Relaxed structures: Cs4KCuO2Se

One point defect at a time was put into Cs4KCuO2Se: Cs-on-K antisite; Cu-on-Se antisite. The perfect cell has 36 atoms. Its lattice was held, and the atoms relaxed.

Cs4KCuO2Se (P4/mmm), relaxed in r2SCAN+D3(BJ):
{"group": "P4/mmm", "cell": {"a": 5.9, "c": 8.723}, "sites": [["Cs", "4i", 0, 0.5, 0.2601], ["Cu", "1b", 0, 0, 0.5], ["K", "1a", 0, 0, 0], ["O", "2g", 0, 0, 0.2953], ["Se", "1c", 0.5, 0.5, 0]]}

A neutral Cs-on-K antisite in Cs4KCuO2Se (P4/mmm), 36-atom cell, relaxed in r2SCAN:
{"group": "I4/mmm", "cell": {"a": 11.888, "c": 17.543}, "sites": [["Cs", "2a", 0, 0, 0], ["Cs", "16n", 0, 0.25, 0.3725], ["Cs", "16n", 0, 0.251, 0.1333], ["Cu", "4d", 0, 0.5, 0.25], ["Cu", "4e", 0, 0, 0.2578], ["K", "2b", 0, 0, 0.5], ["K", "4c", 0, 0.5, 0], ["O", "4e", 0, 0, 0.1571], ["O", "4e", 0, 0, 0.3591], ["O", "8g", 0, 0.5, 0.148], ["Se", "8h", 0.248, 0.248, 0]]}

A neutral Cs-on-K antisite in Cs4KCuO2Se (P4/mmm), 36-atom cell, relaxed in PBEsol:
{"group": "I4/mmm", "cell": {"a": 11.724, "c": 17.399}, "sites": [["Cs", "2a", 0, 0, 0], ["Cs", "16n", 0, 0.25, 0.3726], ["Cs", "16n", 0, 0.2509, 0.1323], ["Cu", "4d", 0, 0.5, 0.25], ["Cu", "4e", 0, 0, 0.2573], ["K", "2b", 0, 0, 0.5], ["K", "4c", 0, 0.5, 0], ["O", "4e", 0, 0, 0.156], ["O", "4e", 0, 0, 0.3593], ["O", "8g", 0, 0.5, 0.1474], ["Se", "8h", 0.2481, 0.2481, 0]]}

A neutral Cs-on-K antisite in Cs4KCuO2Se (P4/mmm), 36-atom cell, relaxed in r2SCAN+D3(BJ):
{"group": "I4/mmm", "cell": {"a": 11.801, "c": 17.447}, "sites": [["Cs", "2a", 0, 0, 0], ["Cs", "16n", 0, 0.2501, 0.3724], ["Cs", "16n", 0, 0.251, 0.1335], ["Cu", "4d", 0, 0.5, 0.25], ["Cu", "4e", 0, 0, 0.2578], ["K", "2b", 0, 0, 0.5], ["K", "4c", 0, 0.5, 0], ["O", "4e", 0, 0, 0.1568], ["O", "4e", 0, 0, 0.3594], ["O", "8g", 0, 0.5, 0.1477], ["Se", "8h", 0.2481, 0.2481, 0]]}

A neutral Cu-on-Se antisite in Cs4KCuO2Se (P4/mmm), 36-atom cell, spin-polarized, relaxed in r2SCAN:
{"group": "I4/mmm", "cell": {"a": 11.888, "c": 17.543}, "sites": [["Cs", "16n", 0, 0.2489, 0.3691], ["Cs", "16n", 0, 0.2621, 0.1332], ["Cu", "2a", 0, 0, 0], ["Cu", "8f", 0.25, 0.25, 0.25], ["K", "8h", 0.2454, 0.2454, 0.5], ["O", "16m", 0.2496, 0.2496, 0.1478], ["Se", "2b", 0, 0, 0.5], ["Se", "4c", 0, 0.5, 0]]}

A neutral Cu-on-Se antisite in Cs4KCuO2Se (P4/mmm), 36-atom cell, spin-polarized, relaxed in PBEsol:
{"group": "I4/mmm", "cell": {"a": 11.724, "c": 17.399}, "sites": [["Cs", "16n", 0, 0.2494, 0.1315], ["Cs", "16n", 0, 0.2618, 0.3682], ["Cu", "2b", 0, 0, 0.5], ["Cu", "8f", 0.25, 0.25, 0.25], ["K", "8h", 0.2437, 0.2437, 0], ["O", "16m", 0.2494, 0.2494, 0.3527], ["Se", "2a", 0, 0, 0], ["Se", "4c", 0, 0.5, 0]]}

A neutral Cu-on-Se antisite in Cs4KCuO2Se (P4/mmm), 36-atom cell, spin-polarized, relaxed in r2SCAN+D3(BJ):
{"group": "I4/mmm", "cell": {"a": 11.801, "c": 17.447}, "sites": [["Cs", "16n", 0, 0.2496, 0.1321], ["Cs", "16n", 0, 0.2605, 0.3679], ["Cu", "2b", 0, 0, 0.5], ["Cu", "8f", 0.25, 0.25, 0.25], ["K", "8h", 0.2428, 0.2428, 0], ["O", "16m", 0.2494, 0.2494, 0.3525], ["Se", "2a", 0, 0, 0], ["Se", "4c", 0, 0.5, 0]]}
